Relaxed structures: Al2MnCu

Films of Al2MnCu with (110) faces were cut to different thicknesses. Each has the bulk's composition, and bare surfaces. The in-plane lattice was held at the bulk's, and all atoms relaxed.

Al2MnCu (P4/mmm), spin-polarized, relaxed in PBE (Quantum ESPRESSO):
{"group": "P4/mmm", "cell": {"a": 2.805, "c": 6.729}, "sites": [["Al", "2g", 0, 0, 0.2517], ["Cu", "1c", 0.5, 0.5, 0], ["Mn", "1d", 0.5, 0.5, 0.5]]}

The (110) surface of Al2MnCu (P4/mmm), 4.0 Å film, spin-polarized, relaxed in PBE (Quantum ESPRESSO):
8
Lattice="6.7278 0 0 0 3.9669 0 0 0 14.9877" pbc="T T F"
Cu 0 0 6.346
Al 1.537 1.983 6.479
Al 5.191 1.983 6.479
Mn 3.364 0 6.613
Mn 3.364 1.983 8.375
Al 1.537 0 8.509
Al 5.191 0 8.509
Cu 0 1.983 8.641

The (110) surface of Al2MnCu (P4/mmm), 6.0 Å film, spin-polarized, relaxed in PBE (Quantum ESPRESSO):
12
Lattice="6.7278 0 0 0 3.9669 0 0 0 16.9754" pbc="T T F"
Al 1.621 1.983 6.418
Al 5.106 1.983 6.418
Cu 0 0 6.492
Mn 3.364 0 6.543
Al 1.643 0 8.488
Al 5.085 0 8.488
Cu 0 1.983 8.488
Mn 3.364 1.983 8.488
Mn 3.364 0 10.433
Cu 0 0 10.483
Al 1.621 1.983 10.557
Al 5.106 1.983 10.557

The (110) surface of Al2MnCu (P4/mmm), 8.0 Å film, spin-polarized, relaxed in PBE (Quantum ESPRESSO):
16
Lattice="6.7278 0 0 0 3.9669 0 0 0 18.9631" pbc="T T F"
Al 1.609 1.983 6.405
Al 5.119 1.983 6.405
Cu 0 0 6.481
Mn 3.364 0 6.556
Al 1.668 0 8.472
Al 5.059 0 8.472
Cu 0 1.983 8.513
Mn 3.364 1.983 8.474
Cu 0 0 10.45
Mn 3.364 0 10.489
Al 1.668 1.983 10.491
Al 5.059 1.983 10.491
Mn 3.364 1.983 12.408
Cu 0 1.983 12.482
Al 1.609 0 12.558
Al 5.119 0 12.558
